Relaxed structures: ZrTe3

In ZrTe3, one Te atom in 24 (site 3 of 3) was replaced by P, Se or Br. All runs used one cell of 32 atoms, in which the atoms and the lattice relaxed.

ZrTe3 (P21/m), relaxed in HSE06+D3(BJ) (our DFT code):
{"group": "P2_1/m", "cell": {"a": 5.777, "b": 3.819, "c": 9.83, "beta": 98.31}, "sites": [["Te", "2e", 0.0815, 0.75, 0.839], ["Te", "2e", 0.2652, 0.25, 0.5578], ["Te", "2e", 0.4069, 0.25, 0.1529], ["Zr", "2e", 0.208, 0.75, 0.3274]]}

ZrTe3 (P21/m), relaxed in LDA (CP2K):
{"group": "P2_1/m", "cell": {"a": 5.875, "b": 3.837, "c": 10.037, "beta": 96.92}, "sites": [["Te", "2e", 0.0648, 0.75, 0.8339], ["Te", "2e", 0.2623, 0.25, 0.555], ["Te", "2e", 0.4219, 0.25, 0.1615], ["Zr", "2e", 0.215, 0.75, 0.3308]]}

P substituting for Te (site 3 of 3) in ZrTe3 (P21/m), 1 in 24, relaxed in r2SCAN+D3(BJ) (our DFT code):
32
Lattice="-5.9026 7.8086 0.0314 -5.9026 -7.8086 0.0314 4.4553 0 10.1243" pbc="T T T"
Te -3.657 0.924 1.616
Te -3.657 4.932 1.616
Te -3.665 -2.968 1.742
Te -6.558 -2.871 1.688
Te -0.656 0.919 1.657
Te -9.568 1.016 1.773
Te -6.554 1.046 1.807
Te -6.554 4.81 1.807
Zr -5.2 -4.88 3.34
Zr -4.913 2.928 3.336
Zr -5.097 -0.963 3.371
Zr -5.097 6.819 3.371
Te -2.149 2.928 4.522
Te -8.063 -0.95 4.586
Te -2.16 -1.002 4.555
P -3.081 -4.88 4.964
Te -5.101 -2.914 5.633
Te -5.17 1.022 5.588
Te 0.801 0.962 5.602
Te -5.17 4.834 5.588
Zr -2.234 -6.797 6.785
Zr -2.234 -2.964 6.785
Zr -2.228 0.994 6.778
Zr -2.228 4.862 6.778
Te -0.771 -4.88 8.435
Te -6.621 -0.991 8.409
Te -0.718 -0.961 8.378
Te -0.769 2.928 8.434
Te -3.588 -0.982 8.49
Te 2.315 -0.971 8.458
Te -3.626 2.928 8.51
Te -3.625 -4.88 8.592

P substituting for Te (site 3 of 3) in ZrTe3 (P21/m), 1 in 24, relaxed in rVV10 (our DFT code):
32
Lattice="-6.0202 7.8929 0.0273 -6.0202 -7.8929 0.0273 4.5516 0 10.1997" pbc="T T T"
Te -3.738 0.939 1.606
Te -3.738 4.981 1.606
Te -3.741 -2.996 1.722
Te -6.684 -2.924 1.708
Te -9.762 1.023 1.749
Te -0.663 0.95 1.68
Te -6.688 1.052 1.81
Te -6.688 4.868 1.81
Zr -5.258 -4.933 3.396
Zr -5.204 -0.977 3.388
Zr -5.026 2.96 3.353
Zr -5.204 6.897 3.388
Te -8.24 -0.972 4.599
Te -2.22 -1.001 4.572
Te -2.189 2.96 4.554
P -2.956 -4.933 4.954
Te -5.27 1.037 5.637
Te -5.27 4.882 5.637
Te -5.218 -2.934 5.679
Te 0.803 0.961 5.652
Zr -2.285 -6.844 6.802
Zr -2.285 -3.023 6.802
Zr -2.274 0.996 6.835
Zr -2.274 4.924 6.835
Te -0.745 -0.989 8.441
Te -0.789 -4.933 8.502
Te -6.765 -0.985 8.469
Te 2.367 -0.972 8.544
Te -0.783 2.96 8.495
Te -3.653 -1.002 8.571
Te -3.691 2.96 8.597
Te -3.693 -4.933 8.673

P substituting for Te (site 3 of 3) in ZrTe3 (P21/m), 1 in 24, relaxed in HSE06+D3(BJ) (our DFT code):
32
Lattice="-5.7873 7.6327 0.0362 -5.7873 -7.6327 0.0362 4.3578 0 9.6969" pbc="T T T"
Te -3.61 0.915 1.461
Te -0.699 0.903 1.521
Te -3.61 4.81 1.461
Te -3.613 -2.894 1.56
Te -6.486 -2.811 1.557
Te -9.4 0.985 1.596
Te -6.486 1.019 1.679
Te -6.486 4.705 1.679
Zr -5.11 -4.77 3.169
Zr -5.022 -0.946 3.202
Zr -4.868 2.862 3.184
Zr -5.022 6.671 3.202
Te -2.132 -0.971 4.324
Te -2.119 2.862 4.3
Te -7.92 -0.937 4.36
P -2.936 -4.77 4.702
Te -5.005 -2.851 5.438
Te 0.783 0.942 5.402
Te -5.065 0.991 5.41
Te -5.065 4.734 5.41
Zr -2.173 -6.638 6.523
Zr -2.173 -2.903 6.523
Zr -2.171 0.971 6.535
Zr -2.171 4.754 6.535
Te -6.461 -0.963 8.139
Te -0.674 -0.945 8.103
Te -0.715 -4.77 8.16
Te -3.515 -0.961 8.236
Te 2.272 -0.947 8.2
Te -0.714 2.862 8.158
Te -3.55 -4.77 8.314
Te -3.55 2.862 8.264

P substituting for Te (site 3 of 3) in ZrTe3 (P21/m), 1 in 24, relaxed in LDA (CP2K):
32
Lattice="-5.8806 7.6389 0.0346 -5.8806 -7.6389 0.0346 4.4321 0 9.8964" pbc="T T T"
Te -3.686 0.919 1.554
Te -0.688 0.925 1.624
Te -3.686 4.81 1.554
Te -3.685 -2.898 1.655
Te -6.568 -2.834 1.659
Te -9.565 0.989 1.69
Te -6.577 1.015 1.767
Te -6.577 4.714 1.767
Zr -5.152 -4.774 3.317
Zr -5.109 -0.949 3.305
Zr -4.967 2.865 3.286
Zr -5.109 6.678 3.305
Te -2.183 -0.967 4.415
Te -8.064 -0.943 4.45
Te -2.155 2.865 4.408
P -2.787 -4.774 4.734
Te -5.1 -2.85 5.539
Te 0.78 0.94 5.505
Te -5.14 0.993 5.514
Te -5.14 4.736 5.514
Zr -2.219 -6.612 6.585
Zr -2.219 -2.936 6.585
Zr -2.211 0.955 6.64
Zr -2.211 4.774 6.64
Te -0.709 -0.97 8.212
Te -6.59 -0.939 8.246
Te -0.746 -4.774 8.266
Te -3.57 -0.981 8.341
Te 2.311 -0.929 8.307
Te -0.74 2.865 8.259
Te -3.604 -4.774 8.429
Te -3.599 2.865 8.376

Se substituting for Te (site 3 of 3) in ZrTe3 (P21/m), 1 in 24, relaxed in r2SCAN+D3(BJ) (our DFT code):
32
Lattice="-5.8966 7.8366 -0.0163 -5.8966 -7.8366 -0.0163 4.5285 0 10.0942" pbc="T T T"
Te -9.558 0.986 1.642
Te -6.538 -2.96 1.692
Te -3.661 -2.945 1.658
Te -6.559 0.987 1.698
Te -3.683 0.999 1.652
Te -0.641 1.001 1.708
Te -6.559 4.89 1.698
Te -3.683 4.878 1.652
Zr -5.104 -0.98 3.316
Zr -5.104 6.857 3.316
Zr -5.066 -4.898 3.353
Zr -5.136 2.939 3.353
Te -8.063 -0.992 4.471
Te -2.167 -0.967 4.487
Te -2.167 2.939 4.507
Se -2.167 -4.898 4.603
Te -5.113 -2.935 5.574
Te -5.094 0.976 5.574
Te 0.783 0.976 5.59
Te -5.094 4.901 5.574
Zr -2.166 -6.797 6.626
Zr -2.166 -2.999 6.626
Zr -2.165 0.975 6.724
Zr -2.165 4.902 6.724
Te -6.664 -0.934 8.34
Te -3.56 -4.898 8.406
Te -0.747 -4.898 8.365
Te -3.526 -1.024 8.424
Te -0.767 -1.025 8.356
Te 2.371 -0.935 8.44
Te -3.563 2.939 8.442
Te -0.743 2.939 8.393

Se substituting for Te (site 3 of 3) in ZrTe3 (P21/m), 1 in 24, relaxed in rVV10 (our DFT code):
32
Lattice="-6.0082 7.9044 -0.0298 -6.0082 -7.9044 -0.0298 4.637 0 10.2177" pbc="T T T"
Te -3.713 -2.969 1.649
Te -9.721 0.993 1.619
Te -3.736 1.006 1.642
Te -3.736 4.923 1.642
Te -6.642 -2.984 1.68
Te -6.663 0.994 1.688
Te -0.634 1.007 1.71
Te -6.663 4.934 1.688
Zr -5.183 -0.989 3.335
Zr -5.183 6.917 3.335
Zr -5.146 -4.94 3.366
Zr -5.216 2.964 3.367
Te -8.202 -1 4.501
Te -2.194 -0.976 4.531
Te -2.194 2.964 4.553
Se -2.195 -4.94 4.652
Te -5.197 -2.964 5.623
Te -5.179 0.987 5.624
Te -5.179 4.941 5.624
Te 0.811 0.988 5.653
Zr -2.198 -6.858 6.72
Zr -2.198 -3.023 6.72
Zr -2.197 0.981 6.818
Zr -2.197 4.947 6.818
Te -6.762 -0.945 8.434
Te -3.64 -4.94 8.507
Te -0.741 -4.94 8.475
Te -3.622 -1.03 8.51
Te -0.754 -1.031 8.464
Te 2.386 -0.946 8.54
Te -3.643 2.964 8.539
Te -0.737 2.964 8.5

Se substituting for Te (site 3 of 3) in ZrTe3 (P21/m), 1 in 24, relaxed in HSE06+D3(BJ) (our DFT code):
32
Lattice="-5.7729 7.636 0.0071 -5.7729 -7.636 0.0071 4.3947 0 9.6849" pbc="T T T"
Te -3.599 -2.863 1.5
Te -9.372 0.954 1.507
Te -3.62 0.975 1.501
Te -3.62 4.752 1.501
Te -6.455 -2.886 1.574
Te -6.475 0.957 1.576
Te -0.682 0.977 1.566
Te -6.475 4.77 1.576
Zr -4.974 -4.772 3.201
Zr -5.021 -0.956 3.169
Zr -5.061 2.863 3.202
Zr -5.021 6.682 3.169
Te -7.915 -0.976 4.286
Te -2.142 -0.933 4.279
Te -2.143 2.863 4.299
Se -2.143 -4.772 4.381
Te -5.027 -2.863 5.419
Te -5.002 0.954 5.421
Te 0.746 0.954 5.412
Te -5.002 4.773 5.421
Zr -2.135 -6.633 6.425
Zr -2.135 -2.912 6.425
Zr -2.134 0.945 6.523
Zr -2.134 4.782 6.523
Te -0.709 -4.772 8.116
Te -0.719 -0.998 8.12
Te -6.492 -0.911 8.127
Te -0.703 2.863 8.145
Te -3.509 -4.772 8.194
Te -3.504 -0.997 8.2
Te 2.268 -0.912 8.193
Te -3.511 2.863 8.235

Se substituting for Te (site 3 of 3) in ZrTe3 (P21/m), 1 in 24, relaxed in LDA (CP2K):
32
Lattice="-5.8646 7.6571 -0.0404 -5.8646 -7.6571 -0.0404 4.5457 0 9.9552" pbc="T T T"
Te -9.466 0.959 1.544
Te -6.474 -2.891 1.609
Te -3.601 -2.873 1.585
Te -6.495 0.961 1.617
Te -3.624 0.976 1.582
Te -0.609 0.977 1.649
Te -6.495 4.782 1.617
Te -3.624 4.767 1.582
Zr -5.047 -0.958 3.243
Zr -5.047 6.7 3.243
Zr -5.005 -4.786 3.27
Zr -5.086 2.871 3.272
Te -7.994 -0.972 4.347
Te -2.129 -0.942 4.388
Te -2.129 2.871 4.409
Se -2.131 -4.786 4.503
Te -5.065 -2.872 5.479
Te -5.046 0.957 5.481
Te 0.8 0.958 5.52
Te -5.046 4.785 5.481
Zr -2.136 -6.647 6.54
Zr -2.136 -2.924 6.54
Zr -2.137 0.949 6.636
Zr -2.137 4.794 6.636
Te -6.578 -0.916 8.211
Te -3.563 -4.786 8.281
Te -0.709 -4.786 8.261
Te -3.554 -0.998 8.284
Te -0.713 -0.999 8.252
Te 2.311 -0.916 8.324
Te -3.565 2.871 8.315
Te -0.704 2.871 8.287

Br substituting for Te (site 3 of 3) in ZrTe3 (P21/m), 1 in 24, relaxed in r2SCAN+D3(BJ) (our DFT code):
32
Lattice="-5.9062 7.8602 -0.0033 -5.9062 -7.8602 -0.0033 4.5141 0 10.0963" pbc="T T T"
Te -3.686 0.968 1.633
Te -3.686 4.927 1.633
Te -3.691 -2.98 1.692
Te -6.578 -2.934 1.677
Te -9.597 1.015 1.688
Te -6.572 1.015 1.73
Te -0.672 0.969 1.681
Te -6.572 4.88 1.73
Zr -5.209 -4.913 3.34
Zr -5.124 -0.983 3.338
Zr -5.034 2.948 3.335
Zr -5.124 6.878 3.338
Te -8.084 -0.978 4.506
Te -2.177 -0.987 4.51
Te -2.175 2.948 4.508
Br -2.181 -4.913 4.652
Te -5.132 -2.95 5.578
Te -5.115 0.987 5.577
Te 0.774 0.985 5.582
Te -5.115 4.908 5.577
Zr -2.176 -6.889 6.71
Zr -2.176 -2.937 6.71
Zr -2.175 0.982 6.735
Zr -2.175 4.913 6.735
Te -3.577 -4.913 8.408
Te -0.752 -4.913 8.367
Te -6.659 -0.966 8.386
Te -3.578 -0.997 8.428
Te -0.753 -0.999 8.389
Te 2.328 -0.968 8.431
Te -3.58 2.948 8.438
Te -0.748 2.948 8.393

Br substituting for Te (site 3 of 3) in ZrTe3 (P21/m), 1 in 24, relaxed in rVV10 (our DFT code):
32
Lattice="-6.0203 7.9316 -0.0243 -6.0203 -7.9316 -0.0243 4.6372 0 10.2302" pbc="T T T"
Te -3.73 0.975 1.619
Te -3.73 4.974 1.619
Te -6.677 -2.959 1.66
Te -3.735 -3.007 1.683
Te -9.755 1.024 1.659
Te -6.671 1.026 1.72
Te -0.657 0.976 1.684
Te -6.671 4.923 1.72
Zr -5.287 -4.957 3.349
Zr -5.199 -0.992 3.349
Zr -5.103 2.974 3.345
Zr -5.199 6.94 3.349
Te -8.221 -0.987 4.53
Te -2.2 -0.996 4.554
Te -2.196 2.974 4.551
Br -2.207 -4.957 4.702
Te -5.217 -2.976 5.625
Te -5.194 0.997 5.623
Te 0.804 0.993 5.649
Te -5.194 4.952 5.623
Zr -2.206 -6.952 6.796
Zr -2.206 -2.962 6.796
Zr -2.204 0.991 6.82
Zr -2.204 4.958 6.82
Te -3.65 -4.957 8.504
Te -0.75 -4.957 8.476
Te -6.77 -0.975 8.471
Te -3.649 -1.004 8.527
Te -0.75 -1.008 8.496
Te -3.654 2.974 8.534
Te -0.746 2.974 8.501
Te 2.371 -0.978 8.551

Br substituting for Te (site 3 of 3) in ZrTe3 (P21/m), 1 in 24, relaxed in HSE06+D3(BJ) (our DFT code):
32
Lattice="-5.7843 7.6714 0.0188 -5.7843 -7.6714 0.0188 4.3834 0 9.6889" pbc="T T T"
Te -3.629 -2.9 1.531
Te -9.413 0.982 1.549
Te -3.629 0.952 1.489
Te -3.629 4.802 1.489
Te -6.498 -2.87 1.569
Te -6.496 0.986 1.611
Te -0.714 0.953 1.55
Te -6.496 4.768 1.611
Zr -5.104 -4.795 3.196
Zr -5.045 -0.96 3.189
Zr -4.977 2.877 3.195
Zr -5.045 6.713 3.189
Te -7.939 -0.965 4.325
Te -2.154 -0.953 4.306
Te -2.15 2.877 4.308
Br -2.158 -4.795 4.429
Te -5.044 -2.876 5.421
Te -5.025 0.96 5.42
Te 0.741 0.959 5.402
Te -5.025 4.794 5.42
Zr -2.144 -6.716 6.491
Zr -2.144 -2.873 6.491
Zr -2.143 0.96 6.527
Zr -2.143 4.794 6.527
Te -0.713 -4.795 8.119
Te -0.714 -0.978 8.137
Te -0.708 2.877 8.147
Te -3.529 -4.795 8.192
Te -3.524 -0.976 8.215
Te -6.499 -0.94 8.156
Te 2.26 -0.942 8.196
Te -3.533 2.877 8.227

Br substituting for Te (site 3 of 3) in ZrTe3 (P21/m), 1 in 24, relaxed in LDA (CP2K):
32
Lattice="-5.8773 7.6992 -0.0153 -5.8773 -7.6992 -0.0153 4.5126 0 9.9406" pbc="T T T"
Te -6.536 -2.874 1.615
Te -3.652 -2.915 1.626
Te -3.65 0.949 1.571
Te -0.659 0.949 1.63
Te -9.529 0.99 1.611
Te -3.65 4.825 1.571
Te -6.532 0.993 1.669
Te -6.532 4.782 1.669
Zr -5.163 -4.812 3.266
Zr -5.086 -0.963 3.264
Zr -5.002 2.887 3.265
Zr -5.086 6.737 3.264
Te -8.032 -0.963 4.399
Te -2.155 -0.962 4.415
Te -2.151 2.887 4.415
Br -2.159 -4.812 4.558
Te -5.101 -2.887 5.492
Te -5.074 0.965 5.492
Te 0.776 0.963 5.508
Te -5.074 4.809 5.492
Zr -2.156 -6.743 6.607
Zr -2.156 -2.881 6.607
Zr -2.155 0.962 6.638
Zr -2.155 4.812 6.638
Te -3.578 -4.812 8.283
Te -0.724 -4.812 8.252
Te -3.575 -0.979 8.305
Te -0.724 -0.981 8.27
Te -6.601 -0.944 8.255
Te 2.303 -0.946 8.32
Te -3.581 2.887 8.316
Te -0.719 2.887 8.28
